Relaxed structures: GaBP2

Biaxial strain was applied to GaBP2 in the (001) plane. Positive strain is tensile. The atoms and the rest of the lattice relaxed, so that the only stress is the imposed one.

GaBP2 (P-4m2), -2% biaxial strain in the (001) plane, relaxed in PBEsol:
{"group": "P-4m2", "cell": {"a": 3.403, "c": 5.199}, "sites": [["B", "1a", 0, 0, 0], ["Ga", "1c", 0.5, 0.5, 0.5], ["P", "2g", 0, 0.5, 0.7921]]}

GaBP2 (P-4m2), -3% biaxial strain in the (001) plane, relaxed in PBEsol:
{"group": "P-4m2", "cell": {"a": 3.368, "c": 5.231}, "sites": [["B", "1a", 0, 0, 0], ["Ga", "1c", 0.5, 0.5, 0.5], ["P", "2g", 0, 0.5, 0.7925]]}

GaBP2 (P-4m2), -3% biaxial strain in the (001) plane, other dimensions held, relaxed in PBEsol:
{"group": "P-4m2", "cell": {"a": 3.368, "c": 5.133}, "sites": [["B", "1a", 0, 0, 0], ["Ga", "1c", 0.5, 0.5, 0.5], ["P", "2g", 0, 0.5, 0.7925]]}
